Relaxed structures: LuMoO4

In LuMoO4, every Mo atom was replaced by Cr or W. Each began in the structure of LuMoO4, and the atoms and the lattice relaxed within its symmetry.

LuMoO4 (C2/c), spin-polarized, relaxed in PBEsol (VASP):
{"group": "C2/c", "cell": {"a": 6.808, "b": 10.779, "c": 5.004, "beta": 130.86}, "sites": [["Lu", "4e", 0, 0.1319, 0.75], ["Mo", "4e", 0, 0.4015, 0.25], ["O", "8f", 0.1457, 0.2916, 0.1399], ["O", "8f", 0.2473, 0.4683, 0.7153]]}

LuCrO4 (C2/c), spin-polarized, relaxed in r2SCAN (VASP):
{"group": "C2/c", "cell": {"a": 7.013, "b": 11.06, "c": 4.959, "beta": 134.99}, "sites": [["Cr", "4e", 0, 0.375, 0.75], ["Lu", "4e", 0, 0.125, 0.25], ["O", "8f", 0.1485, 0.2959, 0.6387], ["O", "8f", 0.2402, 0.0459, 0.8417]]}

LuCrO4 (started in C2/c), spin-polarized, relaxed in PBEsol (VASP) (doubtful: it relaxed to a cell whose proportions differ from the given one's by over 8%):
{"group": "I4_1/a", "origin": 2, "cell": {"a": 4.934, "c": 10.974}, "sites": [["Cr", "4b", 0, 0.25, 0.625], ["Lu", "4a", 0, 0.25, 0.125], ["O", "16f", 0.148, 0.0092, 0.2956]]}

LuWO4 (C2/c), relaxed in PBEsol (VASP):
{"group": "C2/c", "cell": {"a": 6.678, "b": 10.775, "c": 5.007, "beta": 129.26}, "sites": [["Lu", "4e", 0, 0.1344, 0.75], ["O", "8f", 0.1299, 0.2916, 0.1231], ["O", "8f", 0.249, 0.4717, 0.7275], ["W", "4e", 0, 0.4091, 0.25]]}

LuCrO4 (C2/c), held on the lattice of LuMoO4, spin-polarized, relaxed in r2SCAN (VASP):
{"group": "C2/c", "cell": {"a": 6.897, "b": 10.862, "c": 5.034, "beta": 131.38}, "sites": [["Cr", "4e", 0, 0.3845, 0.25], ["Lu", "4e", 0, 0.1274, 0.75], ["O", "8f", 0.1401, 0.2953, 0.1313], ["O", "8f", 0.2464, 0.0451, 0.35]]}

LuCrO4 (C2/c), held on the lattice of LuMoO4, spin-polarized, relaxed in PBEsol (VASP):
{"group": "C2/c", "cell": {"a": 6.808, "b": 10.779, "c": 5.004, "beta": 130.86}, "sites": [["Cr", "4e", 0, 0.3852, 0.25], ["Lu", "4e", 0, 0.1271, 0.75], ["O", "8f", 0.1397, 0.2947, 0.1318], ["O", "8f", 0.2469, 0.0448, 0.3515]]}
